Relaxed structures: Sr3Zn2Sn4

Films of Sr3Zn2Sn4 were cut with (010) or (110) faces. Each has the bulk's composition, and bare surfaces. Indices refer to the conventional cell of the ordered crystal (C2/m). The in-plane lattice was held at the bulk's, and all atoms relaxed.

Sr3Zn2Sn4 (C2/m), relaxed in r2SCAN+D3(BJ)-ATM:
{"group": "C2/m", "cell": {"a": 12.044, "b": 4.688, "c": 9.089, "beta": 101.84}, "sites": [["Sn", "4i", 0.0861, 0, 0.3988], ["Sn", "4i", 0.2057, 0.5, 0.0713], ["Sr", "2a", 0, 0, 0], ["Sr", "4i", 0.1213, 0.5, 0.6946], ["Zn", "4i", 0.196, 0.5, 0.3698]]}

The (010) surface of Sr3Zn2Sn4 (C2/m), 9.3 Å film, relaxed in r2SCAN:
36
Lattice="9.1465 0.0085 0 -2.4856 11.861 0 0 0 19.9871" pbc="T T F"
Sr -1.243 5.93 6.144
Sn -0.084 2.769 6.376
Sn 4.289 4.818 6.448
Sn 2.372 7.051 6.448
Sn 6.745 9.101 6.376
Sr 5.924 1.918 6.453
Sr 0.737 9.952 6.453
Zn 2.566 2.749 6.631
Zn 4.095 9.121 6.631
Sr 0 0 8.45
Sn 3.445 1 8.567
Sn 3.216 10.869 8.567
Sn 7.708 3.53 8.889
Sr 1.708 4.727 8.941
Sr 4.953 7.143 8.941
Sn -1.047 8.34 8.889
Zn 4.874 3.676 8.99
Zn 1.787 8.194 8.99
Sr 6.196 1.212 11.046
Zn 3.03 2.263 10.997
Zn 3.631 9.606 10.997
Sr 0.465 10.657 11.046
Sn 0.196 2.409 11.099
Sn 6.465 9.46 11.099
Sn 4.459 4.939 11.42
Sn 2.202 6.931 11.42
Sr -1.243 5.93 11.537
Zn 5.337 3.191 13.356
Zn 1.323 8.679 13.356
Sn 3.615 1.121 13.54
Sr 1.979 4.022 13.534
Sr 4.681 7.848 13.534
Sn 3.046 10.749 13.54
Sn 7.988 3.17 13.611
Sn -1.327 8.699 13.611
Sr 0 0 13.843

The (010) surface of Sr3Zn2Sn4 (C2/m), 9.3 Å film, relaxed in PBEsol:
36
Lattice="9.0206 0.0096 0 -2.4499 11.6769 0 0 0 19.9871" pbc="T T F"
Sr -1.225 5.838 6.173
Sn -0.068 2.724 6.397
Sn 6.639 8.963 6.397
Sr 5.848 1.841 6.488
Sn 4.277 4.761 6.471
Sn 2.294 6.926 6.471
Sr 0.723 9.845 6.488
Zn 2.567 2.704 6.644
Zn 4.004 8.982 6.644
Sr 0 0 8.48
Sn 3.362 0.972 8.596
Sn 3.209 10.715 8.596
Sn 7.565 3.481 8.897
Sr 1.663 4.66 8.935
Sr 4.908 7.027 8.935
Sn -0.994 8.205 8.897
Zn 4.759 3.561 8.994
Zn 1.812 8.125 8.994
Zn 3.036 2.287 10.993
Zn 3.534 9.4 10.993
Sr 6.133 1.189 11.052
Sn 0.231 2.367 11.091
Sn 6.34 9.32 11.091
Sr 0.438 10.498 11.052
Sn 4.434 4.876 11.391
Sn 2.137 6.81 11.391
Sr -1.225 5.838 11.507
Zn 5.229 3.144 13.343
Zn 1.342 8.543 13.343
Sn 3.519 1.087 13.516
Sr 1.948 4.007 13.499
Sr 4.623 7.68 13.499
Sn 3.052 10.599 13.516
Sn 7.864 3.124 13.591
Sn -1.293 8.562 13.591
Sr 0 0 13.814

The (110) surface of Sr3Zn2Sn4 (C2/m), 8.7 Å film, relaxed in r2SCAN:
18
Lattice="9.1465 0.0079 0 -1.2428 6.3811 0 0 0 20.6197" pbc="T T F"
Sr 5.97 0.77 6.595
Sn -0.03 1.752 6.851
Zn 2.621 1.486 7.124
Sn 4.357 3.577 7.545
Sr 8.141 4.898 7.843
Sn 2.367 5.637 8.391
Sn 7.761 1.512 9.446
Zn 4.954 1.618 9.56
Sr 1.728 2.627 9.976
Sr 4.928 4.902 10.644
Zn 1.703 5.912 11.06
Sn -1.105 6.018 11.174
Sn 4.289 1.893 12.229
Sr 7.662 2.64 12.777
Sn 2.299 3.953 13.074
Zn 4.036 6.043 13.496
Sn 6.687 5.778 13.768
Sr 1.93 0.378 14.025

The (110) surface of Sr3Zn2Sn4 (C2/m), 8.7 Å film, relaxed in PBEsol:
18
Lattice="9.0206 0.0089 0 -1.2249 6.2886 0 0 0 20.6197" pbc="T T F"
Sr 5.894 0.721 6.639
Sn -0.012 1.759 6.9
Zn 2.625 1.46 7.186
Sn 4.372 3.512 7.584
Sr 7.978 4.835 7.867
Sn 2.282 5.466 8.36
Sn 7.592 1.495 9.466
Zn 4.796 1.516 9.582
Sr 1.658 2.609 9.998
Sr 4.908 4.813 10.622
Zn 1.77 5.906 11.038
Sn -1.026 5.926 11.154
Sn 4.283 1.955 12.26
Sr 7.608 2.595 12.753
Sn 2.193 3.909 13.036
Zn 3.941 5.961 13.434
Sn 6.577 5.662 13.72
Sr 1.897 0.412 13.981

The (110) surface of Sr3Zn2Sn4 (C2/m), 8.7 Å film, relaxed in r2SCAN+D3(BJ)-ATM:
18
Lattice="9.0948 0.0057 0 -1.2373 6.341 0 0 0 20.6197" pbc="T T F"
Sr 5.934 0.749 6.592
Sn -0.028 1.745 6.858
Zn 2.614 1.476 7.138
Sn 4.349 3.559 7.551
Sr 8.076 4.859 7.856
Sn 2.34 5.585 8.395
Sn 7.707 1.503 9.447
Zn 4.914 1.596 9.559
Sr 1.71 2.612 9.98
Sr 4.907 4.868 10.64
Zn 1.703 5.885 11.061
Sn -1.09 5.977 11.173
Sn 4.277 1.895 12.225
Sr 7.636 2.627 12.764
Sn 2.268 3.921 13.069
Zn 4.003 6.004 13.482
Sn 6.645 5.735 13.762
Sr 1.92 0.39 14.027
